Relaxed structures: Fe4CoSi

Films of Fe4CoSi were cut with (110) or (101) faces. Each has the bulk's composition, and bare surfaces. Indices refer to the conventional cell of the ordered crystal (P4/mmm). The in-plane lattice was held at the bulk's, and all atoms relaxed.

Fe4CoSi (P4/mmm), spin-polarized, relaxed in PBEsol:
{"group": "P4/mmm", "cell": {"a": 2.794, "c": 8.25}, "sites": [["Co", "1a", 0, 0, 0], ["Fe", "2g", 0, 0, 0.3382], ["Fe", "2h", 0.5, 0.5, 0.1702], ["Si", "1d", 0.5, 0.5, 0.5]]}

Fe4CoSi (P4/mmm), spin-polarized, relaxed in r2SCAN+rVV10:
{"group": "P4/mmm", "cell": {"a": 2.903, "c": 8.035}, "sites": [["Co", "1a", 0, 0, 0], ["Fe", "2g", 0, 0, 0.343], ["Fe", "2h", 0.5, 0.5, 0.1706], ["Si", "1d", 0.5, 0.5, 0.5]]}

The (110) surface of Fe4CoSi (P4/mmm), 7.9 Å film, spin-polarized, relaxed in r2SCAN:
24
Lattice="8.0476 0 0 0 4.1238 0 0 0 18.9265" pbc="T T F"
Si 4.024 0 6.123
Fe 1.353 0 6.391
Fe 6.695 0 6.391
Fe 2.767 2.062 6.4
Fe 5.281 2.062 6.4
Co 0 2.062 6.524
Co 0 0 8.438
Fe 2.79 0 8.373
Fe 5.258 0 8.373
Fe 1.39 2.062 8.442
Fe 6.658 2.062 8.442
Si 4.024 2.062 8.485
Si 4.024 0 10.442
Fe 1.39 0 10.485
Fe 6.658 0 10.485
Co 0 2.062 10.489
Fe 2.79 2.062 10.554
Fe 5.258 2.062 10.554
Co 0 0 12.403
Fe 2.767 0 12.527
Fe 5.281 0 12.527
Fe 1.353 2.062 12.535
Fe 6.695 2.062 12.535
Si 4.024 2.062 12.803

The (110) surface of Fe4CoSi (P4/mmm), 7.9 Å film, spin-polarized, relaxed in PBEsol:
24
Lattice="8.2504 0 0 0 3.951 0 0 0 18.9265" pbc="T T F"
Si 4.125 0 6.369
Fe 1.395 0 6.475
Fe 6.856 0 6.475
Co 0 1.976 6.591
Fe 2.835 1.976 6.558
Fe 5.415 1.976 6.558
Co 0 0 8.458
Fe 2.788 0 8.453
Fe 5.462 0 8.453
Fe 1.408 1.976 8.466
Si 4.125 1.976 8.532
Fe 6.842 1.976 8.466
Si 4.125 0 10.394
Fe 1.408 0 10.46
Fe 6.842 0 10.46
Co 0 1.976 10.469
Fe 2.788 1.976 10.473
Fe 5.462 1.976 10.473
Co 0 0 12.335
Fe 2.835 0 12.369
Fe 5.415 0 12.369
Fe 1.395 1.976 12.451
Fe 6.856 1.976 12.451
Si 4.125 1.976 12.557

The (101) surface of Fe4CoSi (P4/mmm), 10.6 Å film, spin-polarized, relaxed in r2SCAN:
24
Lattice="8.5577 0 0 0 2.916 0 0 0 22.7283" pbc="T T F"
Fe 5.502 0 6.414
Fe 0.953 1.458 6.47
Si 3.605 1.458 7.161
Co 7.803 0 7.317
Fe 1.867 0 8.102
Fe 6.033 1.458 8.231
Fe 4.244 0 9.047
Fe 0.077 1.458 9.106
Si 2.583 1.458 9.904
Co 6.869 0 10.04
Fe 0.94 0 10.946
Fe 5.049 1.458 10.878
Fe 3.216 0 11.783
Fe 7.665 1.458 11.851
Co 5.845 0 12.688
Si 1.573 1.458 12.824
Fe 4.079 1.458 13.622
Fe 8.469 0 13.681
Fe 6.68 1.458 14.498
Fe 2.289 0 14.626
Co 4.911 0 15.412
Si 0.551 1.458 15.568
Fe 7.212 0 16.314
Fe 3.202 1.458 16.259

The (101) surface of Fe4CoSi (P4/mmm), 10.6 Å film, spin-polarized, relaxed in PBEsol:
24
Lattice="8.7106 0 0 0 2.7938 0 0 0 22.7283" pbc="T T F"
Fe 5.39 0 6.563
Fe 0.912 1.397 6.585
Si 3.537 1.397 7.32
Co 7.825 0 7.375
Fe 1.795 0 8.233
Fe 6.06 1.397 8.299
Fe 4.261 0 9.136
Fe 8.688 1.397 9.135
Co 6.929 0 10.063
Si 2.567 1.397 10.052
Fe 0.854 0 10.917
Fe 5.134 1.397 10.907
Fe 3.376 0 11.811
Fe 7.807 1.397 11.821
Co 6.011 0 12.666
Si 1.663 1.397 12.676
Fe 8.679 0 13.592
Fe 4.253 1.397 13.593
Fe 6.881 1.397 14.429
Fe 2.436 0 14.496
Co 5.116 0 15.354
Si 0.693 1.397 15.408
Fe 3.318 1.397 16.144
Fe 7.55 0 16.165

The (101) surface of Fe4CoSi (P4/mmm), 10.6 Å film, spin-polarized, relaxed in r2SCAN+rVV10:
24
Lattice="8.5421 0 0 0 2.9035 0 0 0 22.7283" pbc="T T F"
Fe 5.496 0 6.422
Fe 0.951 1.452 6.474
Si 3.597 1.452 7.168
Co 7.787 0 7.327
Fe 1.86 0 8.11
Fe 6.023 1.452 8.241
Fe 4.24 0 9.053
Fe 0.076 1.452 9.113
Si 2.577 1.452 9.906
Co 6.856 0 10.045
Fe 0.936 0 10.948
Fe 5.04 1.452 10.878
Fe 3.212 0 11.78
Fe 7.65 1.452 11.85
Co 5.834 0 12.684
Si 1.571 1.452 12.822
Fe 4.072 1.452 13.615
Fe 8.45 0 13.675
Fe 6.667 1.452 14.487
Fe 2.288 0 14.618
Co 4.904 0 15.401
Si 0.551 1.452 15.561
Fe 7.194 0 16.306
Fe 3.197 1.452 16.255
